Computed properties of Nb2CrFe3 (R-3m)

The starting structure is a calculated one from the Alexandria database (agm005845926).

Method
We optimised the atoms and lattice with plane-wave PBEsol in VASP, keeping the symmetry. For comparison we relaxed it with the machine-learned potential PET-OMat-S.

Computing times, on virtual CPUs of a shared Intel Xeon server
Method | k-points | One run
PBEsol (VASP) | 10×10×10 | not given
r2SCAN (GPAW) | 10×10×10 | 4.6 min on 8 CPUs
MS1 (VASP) | 10×10×10 | not given
RPA@PBEsol (VASP) | n/a | not given
PET-OMat-S | n/a | under 1 s on 1 CPU
PBEsol+DMFT (w2dynamics) | 12×12×12 | not given
One run is the wall time to compute the 6-atom cell from scratch, at fixed geometry with those k-points, plus any analysis of its bands, orbitals and charges, which differs between methods. The RPA's time for a cell covers about twenty starts of its program, on the primitive cell and several k-meshes, which count as one run. DMFT's k-points and times are for primitive cells, which can have fewer atoms, and one run covers its bands and all the iterations of its loop.

The properties listed below are for a state with no moment on Cr or Fe. The density of states is a broadened average over interpolated bands, and can be 20% or more from the value at the Fermi level itself.

Structure
{"space_group": "R-3m (No. 166, hexagonal axes)", "abc_angstrom": [4.817, 4.817, 11.235], "angles": [90, 90, 120], "sites": [["Cr", "3a", 0, 0, 0], ["Fe", "9d", 0, 0.5, 0.5], ["Nb", "6c", 0, 0, 0.3742]]}

Properties
Formation energy (eV/atom): PBEsol gives −0.167, PET-OMat-S gives −0.104
Volume per atom (Å³): PBEsol gives 12.54, PET-OMat-S gives 13.17
Bulk modulus (GPa): PET-OMat-S gives 157
Density of states at E_F (states/eV per atom): PBEsol gives 1.34

It has no band gap in PBEsol, and the states at the Fermi level are mainly Fe d. Dynamical mean-field theory (PBEsol+DMFT in w2dynamics; U = 4.5 eV and J = 0.7 eV on Cr d; U = 6.6 eV and J = 0.82 eV on Fe d; U = 3 eV and J = 0.48 eV on Nb d) describes the paramagnet at 600 K. Such results depend on U and J. The paramagnet is a Fermi liquid. It has a mass enhancement of 1.4 and no large unscreened d moment.

Stability
At 0 K, PET-OMat-S finds no imaginary vibration in a supercell of 48 atoms. The RPA's numerical error is about 5 meV per atom in a crystal with a clear gap and 15 in one without (40 in a magnetic metal), or at times three times that, so it doesn't resolve smaller differences. Its formation energies count from magnetic elements whose own energies can be 0.1 to 0.2 eV per atom off. In RPA@PBEsol (VASP), at the PBEsol geometry and so with some strain energy, this crystal's formation energy from the elements is −0.067 eV/atom.